Tetragonal Pd7Zn from first principles

This crystal was built from Pd7In (I4/mmm) by replacing In by Zn.

We optimised the atoms and lattice with plane-wave r2SCAN in our DFT code, keeping the symmetry. For comparison we relaxed it with the hybrid HSE06 (our DFT code), PBEsol (our DFT code) and the machine-learned potential PET-OMAD-S.

Computing times, on virtual CPUs of a shared AMD EPYC server
Method | k-points | One run
r2SCAN (our DFT code) | 9×9×9 | 68 s on 1 CPU
PBEsol (our DFT code) | 9×9×9 | 41 s on 1 CPU
MS-B86bl (VASP) | 9×9×9 | not given
r2SCAN+SOC (our DFT code) | 9×9×9 | 80 s on 2 CPUs
HSE06 (our DFT code) | 7×7×7 | 43 s on 8 CPUs
PET-OMAD-S | n/a | under 1 s on 1 CPU
One run is the wall time to compute the 8-atom cell from scratch, at fixed geometry with those k-points, plus any analysis of its bands, orbitals and charges, which differs between methods.

HSE06 tends to make a metal's bands too wide and its moments too large, so a GGA is often nearer to measurement. The density of states is a broadened average over interpolated bands, and can be 20% or more from the value at the Fermi level itself.

Formation energy (eV/atom): r2SCAN gives −0.186, HSE06 gives −0.242, PBEsol gives −0.173, PET-OMAD-S gives −0.173
Volume per atom (Å³): r2SCAN gives 14.70, HSE06 gives 14.75, PBEsol gives 14.35, PET-OMAD-S gives 14.34
Bulk modulus (GPa): HSE06 gives 168, PBEsol gives 196, PET-OMAD-S gives 185
Density of states at E_F (states/eV per atom): r2SCAN gives 1.21, HSE06 gives 0.84, PBEsol gives 1.30
Shear modulus (GPa): PBEsol gives 56, PET-OMAD-S gives 48
Debye temperature from elasticity (K): PBEsol gives 302, PET-OMAD-S gives 280

It has no band gap in r2SCAN, and the states at the Fermi level are mainly Pd d. It has none in HSE06 either. The tight-binding model GFN1-xTB disagrees on the shear modulus, giving 14 GPa.

At 0 K, r2SCAN finds no imaginary vibration at the zone centre.

The crystal is tetragonal (I4/mmm). Its primitive cell in extended XYZ format, in Å:
8
Lattice="0 0 3.8792 -3.8792 0 0 1.9396 -7.8137 1.9396" pbc="T T T"
Pd 0 0 0
Pd -1.94 -3.919 1.94
Pd 0 -3.894 3.879
Pd -1.94 -5.908 3.879
Pd 0 -1.906 1.94
Pd 0 -5.908 1.94
Pd -1.94 -1.906 3.879
Zn -1.94 0 1.94